Relaxed structures: Ti2O

Hydrostatic pressure was applied to Ti2O. The atoms and the lattice relaxed at each pressure.

Ti2O (P-3m1), relaxed in LAK (VASP):
{"group": "P-3m1", "cell": {"a": 2.976, "c": 4.903}, "sites": [["O", "1a", 0, 0, 0], ["Ti", "2d", "1/3", "2/3", 0.7284]]}

Ti2O (P-3m1), at 2 GPa, relaxed in PBEsol (VASP):
{"group": "P-3m1", "cell": {"a": 2.943, "c": 4.715}, "sites": [["O", "1a", 0, 0, 0], ["Ti", "2d", "1/3", "2/3", 0.7363]]}

Ti2O (P-3m1), at 2 GPa, relaxed in PBE (GPAW):
{"group": "P-3m1", "cell": {"a": 2.969, "c": 4.798}, "sites": [["O", "1a", 0, 0, 0], ["Ti", "2d", "1/3", "2/3", 0.7329]]}

Ti2O (P-3m1), at 2 GPa, relaxed in LAK (VASP):
{"group": "P-3m1", "cell": {"a": 2.966, "c": 4.887}, "sites": [["O", "1a", 0, 0, 0], ["Ti", "2d", "1/3", "2/3", 0.728]]}

Ti2O (P-3m1), at 4 GPa, relaxed in PBEsol (VASP):
{"group": "P-3m1", "cell": {"a": 2.933, "c": 4.702}, "sites": [["O", "1a", 0, 0, 0], ["Ti", "2d", "1/3", "2/3", 0.7359]]}

Ti2O (P-3m1), at 4 GPa, relaxed in PBE (GPAW):
{"group": "P-3m1", "cell": {"a": 2.958, "c": 4.784}, "sites": [["O", "1a", 0, 0, 0], ["Ti", "2d", "1/3", "2/3", 0.7326]]}

Ti2O (P-3m1), at 4 GPa, relaxed in LAK (VASP):
{"group": "P-3m1", "cell": {"a": 2.955, "c": 4.872}, "sites": [["O", "1a", 0, 0, 0], ["Ti", "2d", "1/3", "2/3", 0.7275]]}

Ti2O (P-3m1), at 6 GPa, relaxed in PBEsol (VASP):
{"group": "P-3m1", "cell": {"a": 2.923, "c": 4.689}, "sites": [["O", "1a", 0, 0, 0], ["Ti", "2d", "1/3", "2/3", 0.7355]]}

Ti2O (P-3m1), at 6 GPa, relaxed in PBE (GPAW):
{"group": "P-3m1", "cell": {"a": 2.948, "c": 4.77}, "sites": [["O", "1a", 0, 0, 0], ["Ti", "2d", "1/3", "2/3", 0.7323]]}

Ti2O (P-3m1), at 6 GPa, relaxed in LAK (VASP):
{"group": "P-3m1", "cell": {"a": 2.945, "c": 4.857}, "sites": [["O", "1a", 0, 0, 0], ["Ti", "2d", "1/3", "2/3", 0.7271]]}
